Crystal record: ZrCoGe (Pnma)

The starting structure is Materials Project mp-1103148.

Method
VASP relaxed the atoms and the lattice in PBE, with PBE PAW potentials (Co, Ge_d, Zr_sv), a 520 eV cutoff, Gaussian smearing of 0.1 eV and 4×7×4 k-points along the computed cell's own vectors. The spins are collinear and spin–orbit coupling is left out, so no moment has an orbital part. An atom's moment is the part within a sphere round it, so the atoms' moments needn't add up to the cell's.

Computing times, on virtual CPUs of a shared Intel Xeon server
Method | k-points | Work | Runs | Total CPU time
PBE (VASP) | 4×7×4 | 1 cell of 12 atoms, relaxed | 6 | 4.7 h
A total includes any relaxation, mostly from another method's geometry, and further runs for band edges, spin states, other properties or references, whose cells and meshes can differ.

The PBE formation energy is against the pure elements, each relaxed by the same method, and has no fitted corrections. In a test on known compounds, such values lay typically 0.05 eV per atom from measured enthalpies, and over 0.18 in one case of ten. It doesn't show whether the crystal is stable against other compounds.

Structure
The crystal is orthorhombic, Pnma (No. 62), with a = 6.565 Å, b = 3.946 Å, c = 7.228 Å. These and the sites are of the conventional cell, and the computed one has 12 atoms.

Element | Site | Position | Spin moment in PBE (μB)
Co | 4c | 0.1420, 1/4, 0.5703 | 0.00
Ge | 4c | 0.2251, 3/4, 0.3960 | 0.00
Zr | 4c | 0.0070, 1/4, 0.2000 | 0.00

Results
Net spin moment of the 12-atom cell: PBE gives 0.00 μB
Formation energy: PBE gives −0.713 eV/atom
Volume: PBE gives 15.60 Å³ per atom

In PBE the state given has no atom with a moment of 0.1 μB or more, and no gap or one of under 0.1 eV. Its spins started with sizes of 2.5 μB on Co. The crystal was first relaxed from a start with parallel spins, and two other patterns of signs were then tried at that geometry. Both ended with much the same moments as the first. An order that wasn't tried may lie lower. The relaxation kept the symmetry of the atoms and their starting spins. Any distortions of under 0.02 Å were then averaged out.